Relaxed structures: Fe2Al3

In Fe2Al3, a fraction x of the Fe atoms was replaced by Mn. Every composition used one cell of 10 atoms with 4 of these sites, and the atoms and the lattice relaxed.

Fe2Al3 (I4/mmm), spin-polarized, relaxed in N12 (VASP):
{"group": "I4/mmm", "cell": {"a": 2.899, "c": 14.109}, "sites": [["Al", "2a", 0, 0, 0], ["Al", "4e", 0, 0, 0.1914], ["Fe", "4e", 0, 0, 0.4]]}

MnFe3Al6 (Amm2), spin-polarized, relaxed in PBEsol (our DFT code):
{"group": "Amm2", "cell": {"a": 4.145, "b": 4.145, "c": 14.275}, "sites": [["Al", "2a", 0, 0, 0.1898], ["Al", "2a", 0, 0, 0.8127], ["Al", "2a", 0, 0, 0.9979], ["Al", "2b", 0.5, 0, 0.313], ["Al", "2b", 0.5, 0, 0.4981], ["Al", "2b", 0.5, 0, 0.6905], ["Fe", "2a", 0, 0, 0.4011], ["Fe", "2b", 0.5, 0, 0.1019], ["Fe", "2b", 0.5, 0, 0.8976], ["Mn", "2a", 0, 0, 0.5974]]}

MnFe3Al6 (Amm2), spin-polarized, relaxed in r2SCAN (our DFT code) (doubtful):
{"group": "Amm2", "cell": {"a": 4.199, "b": 4.2, "c": 14.557}, "sites": [["Al", "2a", 0, 0, 0.006], ["Al", "2a", 0, 0, 0.1869], ["Al", "2a", 0, 0, 0.8053], ["Al", "2b", 0.5, 0, 0.3043], ["Al", "2b", 0.5, 0, 0.5062], ["Al", "2b", 0.5, 0, 0.6874], ["Fe", "2a", 0, 0, 0.6013], ["Fe", "2b", 0.5, 0, 0.1027], ["Fe", "2b", 0.5, 0, 0.8974], ["Mn", "2a", 0, 0, 0.4025]]}

MnFeAl3 (Cmcm), spin-polarized, relaxed in r2SCAN (our DFT code) (doubtful):
{"group": "Cmcm", "cell": {"a": 4.3, "b": 14.604, "c": 4.284}, "sites": [["Al", "4c", 0, 0.0565, 0.75], ["Al", "4c", 0, 0.2495, 0.75], ["Al", "4c", 0, 0.4425, 0.75], ["Fe", "4c", 0, 0.1471, 0.25], ["Mn", "4c", 0, 0.3469, 0.25]]}

Mn3FeAl6 (Amm2), spin-polarized, relaxed in r2SCAN (our DFT code) (doubtful):
{"group": "Amm2", "cell": {"a": 4.132, "b": 4.133, "c": 16.085}, "sites": [["Al", "2a", 0, 0, 0.0042], ["Al", "2a", 0, 0, 0.1896], ["Al", "2a", 0, 0, 0.8048], ["Al", "2b", 0.5, 0, 0.3046], ["Al", "2b", 0.5, 0, 0.5042], ["Al", "2b", 0.5, 0, 0.6897], ["Fe", "2a", 0, 0, 0.6024], ["Mn", "2a", 0, 0, 0.4012], ["Mn", "2b", 0.5, 0, 0.0988], ["Mn", "2b", 0.5, 0, 0.9005]]}

Mn2Al3 (I4/mmm), spin-polarized, relaxed in PBEsol (our DFT code):
{"group": "I4/mmm", "cell": {"a": 2.978, "c": 14.358}, "sites": [["Al", "2a", 0, 0, 0], ["Al", "4e", 0, 0, 0.1901], ["Mn", "4e", 0, 0, 0.4006]]}

Mn2Al3 (I4/mmm), spin-polarized, relaxed in N12 (VASP):
{"group": "I4/mmm", "cell": {"a": 2.95, "c": 14.273}, "sites": [["Al", "2a", 0, 0, 0], ["Al", "4e", 0, 0, 0.1941], ["Mn", "4e", 0, 0, 0.4012]]}
